Relaxed structures: LaPdGa

Films of LaPdGa with (10-10) faces were cut to different thicknesses. Each has the bulk's composition, and bare surfaces. The in-plane lattice was held at the bulk's, and all atoms relaxed.

LaPdGa (P-62m), relaxed in PBEsol:
{"group": "P-62m", "cell": {"a": 7.182, "c": 4.211}, "sites": [["Ga", "3g", 0, 0.2309, 0.5], ["La", "3f", 0, 0.5808, 0], ["Pd", "1a", 0, 0, 0], ["Pd", "2d", "1/3", "2/3", 0.5]]}

The (10-10) surface of LaPdGa (P-62m), 6.2 Å film, relaxed in r2SCAN:
9
Lattice="7.3 0 0 0 4.2318 0 0 0 18.2138" pbc="T T F"
La 2.215 0 6.62
Pd 0.047 2.116 7.185
Ga 4.499 2.116 7.691
Pd 3.506 0 9.107
La 6.601 0 9.107
Ga 1.923 2.116 9.107
Ga 4.499 2.116 10.523
Pd 0.047 2.116 11.029
La 2.215 0 11.594

The (10-10) surface of LaPdGa (P-62m), 6.2 Å film, relaxed in PBEsol:
9
Lattice="7.1819 0 0 0 4.2112 0 0 0 18.2138" pbc="T T F"
La 2.144 0 6.642
Pd 0.034 2.106 7.19
Ga 4.454 2.106 7.688
Pd 3.457 0 9.107
La 6.533 0 9.107
Ga 1.885 2.106 9.107
Ga 4.454 2.106 10.525
Pd 0.034 2.106 11.024
La 2.144 0 11.572

The (10-10) surface of LaPdGa (P-62m), 12.4 Å film, relaxed in r2SCAN:
18
Lattice="7.3 0 0 0 4.2318 0 0 0 24.4287" pbc="T T F"
La 2.331 0 6.579
Pd 0.132 2.116 7.055
Ga 4.458 2.116 7.695
La 6.641 0 8.936
Ga 1.935 2.116 9.049
Pd 3.552 0 9.209
Ga 4.495 2.116 10.484
Pd 7.254 2.116 11.106
La 2.051 0 11.74
La 5.701 0 12.689
Pd 3.604 2.116 13.322
Ga 0.845 2.116 13.945
Pd 7.202 0 15.22
Ga 5.585 2.116 15.379
La 2.991 0 15.493
Ga 0.808 2.116 16.734
Pd 3.782 2.116 17.374
La 5.981 0 17.85

The (10-10) surface of LaPdGa (P-62m), 12.4 Å film, relaxed in PBEsol:
18
Lattice="7.1819 0 0 0 4.2112 0 0 0 24.4287" pbc="T T F"
La 2.234 0 6.654
Pd 0.081 2.106 7.145
Ga 4.437 2.106 7.704
La 6.559 0 9.016
Ga 1.894 2.106 9.103
Pd 3.503 0 9.217
Ga 4.425 2.106 10.532
Pd 7.148 2.106 11.153
La 2.037 0 11.744
La 5.628 0 12.685
Pd 3.557 2.106 13.276
Ga 0.834 2.106 13.896
Pd 7.094 0 15.212
Ga 5.485 2.106 15.325
La 2.968 0 15.413
Ga 0.846 2.106 16.725
Pd 3.672 2.106 17.284
La 5.825 0 17.775

The (10-10) surface of LaPdGa (P-62m), 18.6 Å film, relaxed in r2SCAN:
27
Lattice="7.3 0 0 0 4.2318 0 0 0 30.6436" pbc="T T F"
La 2.34 0 6.536
Pd 0.148 2.116 6.987
Ga 4.438 2.116 7.671
La 6.65 0 8.874
Ga 1.934 2.116 8.99
Pd 3.563 0 9.189
Ga 4.535 2.116 10.45
Pd 7.282 2.116 11.066
La 2.049 0 11.696
La 5.769 0 12.673
Pd 3.624 2.116 13.219
Ga 0.802 2.116 13.892
La 3.033 0 15.322
Pd 7.277 0 15.322
Ga 5.623 2.116 15.322
Ga 0.802 2.116 16.751
Pd 3.624 2.116 17.424
La 5.769 0 17.971
La 2.049 0 18.948
Pd 7.282 2.116 19.578
Ga 4.535 2.116 20.194
Pd 3.563 0 21.455
Ga 1.934 2.116 21.654
La 6.65 0 21.769
Ga 4.438 2.116 22.973
Pd 0.148 2.116 23.656
La 2.34 0 24.107

The (10-10) surface of LaPdGa (P-62m), 18.6 Å film, relaxed in PBEsol:
27
Lattice="7.1819 0 0 0 4.2112 0 0 0 30.6436" pbc="T T F"
La 2.239 0 6.656
Pd 0.089 2.106 7.136
Ga 4.423 2.106 7.708
La 6.567 0 9.006
Ga 1.902 2.106 9.091
Pd 3.52 0 9.24
Ga 4.453 2.106 10.541
Pd 7.17 2.106 11.154
La 2.032 0 11.746
La 5.673 0 12.711
Pd 3.571 2.106 13.249
Ga 0.806 2.106 13.89
La 2.989 0 15.322
Pd 7.16 0 15.322
Ga 5.506 2.106 15.322
Ga 0.806 2.106 16.754
Pd 3.571 2.106 17.394
La 5.673 0 17.933
La 2.032 0 18.897
Pd 7.17 2.106 19.489
Ga 4.453 2.106 20.103
Pd 3.52 0 21.404
La 6.567 0 21.638
Ga 1.902 2.106 21.553
Ga 4.423 2.106 22.936
Pd 0.089 2.106 23.508
La 2.239 0 23.988
